Relaxed structures: MnAlSi

One point defect at a time was put into MnAlSi: Al vacancy; Si vacancy; Si-on-Mn antisite. The perfect cell has 24 atoms. Its lattice was held, and the atoms relaxed.

MnAlSi (Pnma), relaxed in r2SCAN:
{"group": "Pnma", "cell": {"a": 6.014, "b": 3.022, "c": 7.819}, "sites": [["Al", "4c", 0.1274, 0.25, 0.5877], ["Mn", "4c", 0.1238, 0.25, 0.2446], ["Si", "4c", 0.1246, 0.25, 0.9047]]}

A neutral Al vacancy in MnAlSi (Pnma), 24-atom cell, spin-polarized, relaxed in r2SCAN (doubtful):
23
Lattice="0 -6.0449 0 6.0141 -3.0224 0 0 3.0224 7.819" pbc="T T T"
Si 0.722 -5.289 0.715
Si 0.816 -2.267 0.673
Al 3.749 -2.267 0.699
Mn 5.244 -6.769 1.876
Mn 5.244 -3.809 1.876
Mn 2.223 -3.763 1.999
Mn 2.223 -0.77 1.999
Si 3.7 -5.289 3
Al 0.794 -2.267 3.218
Si 3.717 -2.267 3.191
Al 0.777 0.756 3.243
Al 5.218 -6.733 4.581
Al 5.218 -3.846 4.581
Si 2.257 -3.809 4.689
Si 2.257 -0.725 4.689
Mn 3.772 -2.267 5.681
Mn 3.742 -5.289 5.865
Mn 0.742 -2.267 5.939
Mn 0.766 0.756 5.943
Si 5.175 -3.68 7.112
Si 5.175 -0.854 7.112
Al 2.43 -3.615 7.233
Al 2.43 -0.919 7.233

A neutral Si vacancy in MnAlSi (Pnma), 24-atom cell, spin-polarized, relaxed in r2SCAN:
23
Lattice="0 -6.0449 0 6.0141 -3.0224 0 0 3.0224 7.819" pbc="T T T"
Si 0.681 -2.267 0.729
Al 3.852 -2.267 0.656
Si 0.753 -5.289 0.771
Al 3.822 -5.289 0.863
Mn 5.352 -6.843 1.87
Mn 5.352 -3.735 1.87
Mn 2.268 -3.765 2.01
Mn 2.268 -0.769 2.01
Si 3.802 -2.267 3.113
Al 0.774 -2.267 3.245
Al 0.694 0.756 3.299
Al 5.059 -6.688 4.488
Al 5.059 -3.891 4.488
Si 2.347 -3.896 4.623
Si 2.347 -0.638 4.623
Mn 3.726 -2.267 5.814
Mn 0.735 -2.267 5.876
Mn 0.73 0.756 5.897
Mn 3.772 -5.289 5.982
Si 5.251 -3.718 7.057
Si 5.251 -0.816 7.057
Al 2.261 -3.767 7.161
Al 2.261 -0.767 7.161

A neutral Si vacancy in MnAlSi (Pnma), 24-atom cell, spin-polarized, relaxed in PBEsol:
23
Lattice="0 -6.048 0 6.0244 -3.024 0 0 3.024 7.8116" pbc="T T T"
Si 0.732 -2.268 0.745
Al 3.797 -2.268 0.658
Si 0.778 -5.292 0.763
Al 3.8 -5.292 0.874
Mn 5.35 -6.85 1.878
Mn 5.35 -3.734 1.878
Mn 2.24 -3.754 1.99
Mn 2.24 -0.782 1.99
Si 3.787 -2.268 3.116
Al 0.795 -2.268 3.262
Al 0.736 0.756 3.288
Al 5.093 -6.681 4.491
Al 5.093 -3.903 4.491
Si 2.351 -3.872 4.608
Si 2.351 -0.664 4.608
Mn 3.764 -2.268 5.805
Mn 0.739 -2.268 5.871
Mn 0.73 0.756 5.885
Mn 3.754 -5.292 5.976
Al 2.247 -3.743 7.139
Si 5.281 -3.75 7.061
Al 2.247 -0.793 7.139
Si 5.281 -0.786 7.061

A neutral Si-on-Mn antisite in MnAlSi (Pnma), 24-atom cell, spin-polarized, relaxed in r2SCAN:
24
Lattice="0 -6.0449 0 6.0141 -3.0224 0 0 3.0224 7.819" pbc="T T T"
Al 3.769 -5.289 0.664
Al 3.783 -2.267 0.688
Si 0.693 -5.289 0.76
Si 0.818 -2.267 0.757
Mn 5.273 -6.801 1.909
Mn 5.273 -3.777 1.909
Mn 2.264 -3.762 1.983
Mn 2.264 -0.772 1.983
Si 3.761 -5.289 3.104
Al 0.694 -2.267 3.206
Si 3.747 -2.267 3.162
Al 0.845 0.756 3.228
Al 5.267 -6.875 4.581
Si 2.194 -3.668 4.641
Al 5.267 -3.704 4.581
Si 2.194 -0.866 4.641
Mn 3.752 -2.267 5.832
Si 3.777 -5.289 5.91
Mn 0.603 -2.267 5.914
Mn 0.85 0.756 5.862
Al 2.182 -3.702 7.145
Si 5.358 -3.665 7.111
Si 5.358 -0.869 7.111
Al 2.182 -0.831 7.145

A neutral Si-on-Mn antisite in MnAlSi (Pnma), 24-atom cell, spin-polarized, relaxed in PBEsol:
24
Lattice="0 -6.048 0 6.0244 -3.024 0 0 3.024 7.8116" pbc="T T T"
Al 3.761 -5.292 0.662
Al 3.801 -2.268 0.693
Si 0.705 -5.292 0.764
Si 0.808 -2.268 0.768
Mn 5.287 -6.801 1.908
Mn 5.287 -3.783 1.908
Mn 2.256 -3.758 1.973
Mn 2.256 -0.778 1.973
Si 3.753 -5.292 3.096
Si 3.741 -2.268 3.149
Al 0.705 -2.268 3.216
Al 0.839 0.756 3.22
Al 5.27 -6.88 4.564
Si 2.214 -3.7 4.632
Al 5.27 -3.704 4.564
Si 2.214 -0.836 4.632
Mn 3.745 -2.268 5.822
Si 3.859 -5.292 5.931
Mn 0.628 -2.268 5.894
Mn 0.796 0.756 5.862
Al 2.181 -3.725 7.134
Si 5.368 -3.671 7.12
Si 5.368 -0.865 7.12
Al 2.181 -0.811 7.134
